Relaxed structures: ZrNi

In ZrNi, one Zr atom in 12 was replaced by Hf or W. All runs used one cell of 24 atoms, in which the atoms and the lattice relaxed.

Hf substituting for Zr in ZrNi (Cmcm), 1 in 12, relaxed in PBE (VASP):
{"group": "Imm2", "cell": {"a": 8.144, "b": 9.908, "c": 9.965}, "sites": [["Hf", "2b", 0, 0.5, 0.0137], ["Ni", "2a", 0, 0, 0.7918], ["Ni", "2b", 0, 0.5, 0.2905], ["Ni", "4c", 0.2497, 0.5, 0.4581], ["Ni", "4d", 0, 0.1659, 0.2922], ["Ni", "4d", 0, 0.3331, 0.7922], ["Ni", "8e", 0.2493, 0.3345, 0.9585], ["Zr", "2a", 0, 0, 0.5142], ["Zr", "4c", 0.2488, 0.5, 0.7365], ["Zr", "4d", 0, 0.1672, 0.014], ["Zr", "4d", 0, 0.3331, 0.5139], ["Zr", "8e", 0.2492, 0.3334, 0.2355]]}

W substituting for Zr in ZrNi (Cmcm), 1 in 12, relaxed in PBE (VASP):
{"group": "Imm2", "cell": {"a": 8.119, "b": 9.848, "c": 9.906}, "sites": [["Ni", "2a", 0, 0, 0.7933], ["Ni", "2b", 0, 0.5, 0.2829], ["Ni", "4c", 0.2485, 0.5, 0.4553], ["Ni", "4d", 0, 0.1661, 0.2959], ["Ni", "4d", 0, 0.3417, 0.7958], ["Ni", "8e", 0.2437, 0.3451, 0.9597], ["W", "2b", 0, 0.5, 0.0123], ["Zr", "2a", 0, 0, 0.516], ["Zr", "4c", 0.2461, 0, 0.2343], ["Zr", "4d", 0, 0.1714, 0.0132], ["Zr", "4d", 0, 0.3334, 0.5144], ["Zr", "8e", 0.2479, 0.3332, 0.2347]]}
